Relaxed structures: Hf3Ge3N8

One point defect at a time was put into Hf3Ge3N8: N vacancy (next to 3 Ge and 1 Hf); Ge vacancy (5-fold site). The perfect cell has 28 atoms. Its lattice was held, and the atoms relaxed.

A neutral N vacancy (next to 3 Ge and 1 Hf) in Hf3Ge3N8 (Imm2), 28-atom cell, relaxed in r2SCAN:
27
Lattice="-5.9533 0 0 0 -6.2381 0 0 0 9.0333" pbc="T T T"
N -4.514 -3.132 0.884
N -1.439 -3.132 0.884
N -4.503 -6.237 1.042
N -1.45 -6.237 1.042
Hf 0 -1.607 1.12
Hf 0 -4.63 1.155
Hf -2.977 -6.222 2.344
N 0 -1.815 3.347
N -2.977 -4.419 3.441
N -2.977 -1.78 3.457
Ge -4.431 -3.04 3.585
Ge -1.522 -3.04 3.585
Ge 0 -6.231 4.44
N -4.447 -3.138 5.546
N -1.506 -3.138 5.546
N -4.436 -0.021 5.549
N -1.517 -0.021 5.549
Hf -2.977 -4.758 5.671
Hf -2.977 -1.514 5.704
Hf 0 -3.12 6.882
N -2.977 -4.847 7.869
N -2.977 -1.407 7.884
N 0 -4.918 8.029
N 0 -1.298 7.961
Ge -4.474 -6.236 8.078
Ge -1.479 -6.236 8.078
Ge -2.977 -3.128 8.96

A neutral N vacancy (next to 3 Ge and 1 Hf) in Hf3Ge3N8 (Imm2), 28-atom cell, relaxed in PBEsol:
27
Lattice="-5.9558 0 0 0 -6.2211 0 0 0 8.9993" pbc="T T T"
N -4.518 -3.126 0.905
N -1.438 -3.126 0.905
N -4.506 -6.218 1.042
N -1.45 -6.218 1.042
Hf 0 -1.599 1.115
Hf 0 -4.624 1.188
Hf -2.978 -6.21 2.336
N 0 -1.776 3.335
N -2.978 -4.418 3.427
N -2.978 -1.777 3.439
Ge -4.436 -3.039 3.546
Ge -1.52 -3.039 3.546
Ge 0 -0.006 4.417
N -4.451 -3.132 5.523
N -1.505 -3.132 5.523
N -4.436 -0.021 5.526
N -1.52 -0.021 5.526
Hf -2.978 -4.743 5.647
Hf -2.978 -1.52 5.678
Hf 0 -3.115 6.854
N -2.978 -4.821 7.837
N -2.978 -1.403 7.853
N 0 -1.3 7.928
Ge -4.476 -6.214 8.038
Ge -1.48 -6.214 8.038
N 0 -4.895 8.012
Ge -2.978 -3.118 8.93

A neutral Ge vacancy (5-fold site) in Hf3Ge3N8 (Imm2), 28-atom cell, relaxed in r2SCAN:
27
Lattice="-5.9533 0 0 0 -6.2381 0 0 0 9.0333" pbc="T T T"
N -4.52 -3.119 0.713
N -4.495 0 0.826
N -1.411 -3.119 0.854
Hf -5.906 -4.626 1.09
Hf -5.906 -1.612 1.09
N -1.442 0 1.165
Hf -3.135 0 2.269
N -5.315 -4.813 3.367
N -5.315 -1.425 3.367
N -3.68 -4.643 3.485
N -3.68 -1.595 3.485
Ge -4.709 -3.119 3.963
Ge -5.739 0 4.624
N -1.542 0 4.971
Hf -2.792 -4.678 5.627
Hf -2.792 -1.56 5.627
N -4.359 -3.119 5.742
N -1.457 -3.119 5.672
N -4.388 0 5.853
Hf -5.952 -3.119 7.036
N -2.961 -4.856 7.8
N -2.961 -1.382 7.8
Ge -4.566 0 7.834
N -0.109 -4.962 7.983
N -0.109 -1.276 7.983
Ge -1.59 0 8.261
Ge -2.928 -3.119 8.88

A neutral Ge vacancy (5-fold site) in Hf3Ge3N8 (Imm2), 28-atom cell, relaxed in PBEsol:
27
Lattice="-5.9558 0 0 0 -6.2211 0 0 0 8.9993" pbc="T T T"
N -4.521 -3.111 0.71
N -1.399 -3.111 0.837
N -4.491 0 0.822
Hf -5.905 -4.614 1.093
Hf -5.905 -1.607 1.093
N -1.437 0 1.179
Hf -3.133 0 2.272
N -5.301 -4.81 3.347
N -5.301 -1.411 3.347
N -3.698 -4.638 3.483
N -3.698 -1.583 3.483
Ge -4.745 -3.111 3.972
Ge -5.746 0 4.612
N -1.556 0 4.929
Hf -2.792 -4.665 5.593
N -1.451 -3.111 5.629
Hf -2.792 -1.556 5.593
N -4.36 -3.111 5.748
N -4.38 0 5.828
Hf -0.012 -3.111 7.018
N -2.961 -4.84 7.761
N -2.961 -1.381 7.761
Ge -4.562 0 7.804
N -0.11 -4.949 7.955
N -0.11 -1.273 7.955
Ge -1.59 0 8.231
Ge -2.927 -3.111 8.832
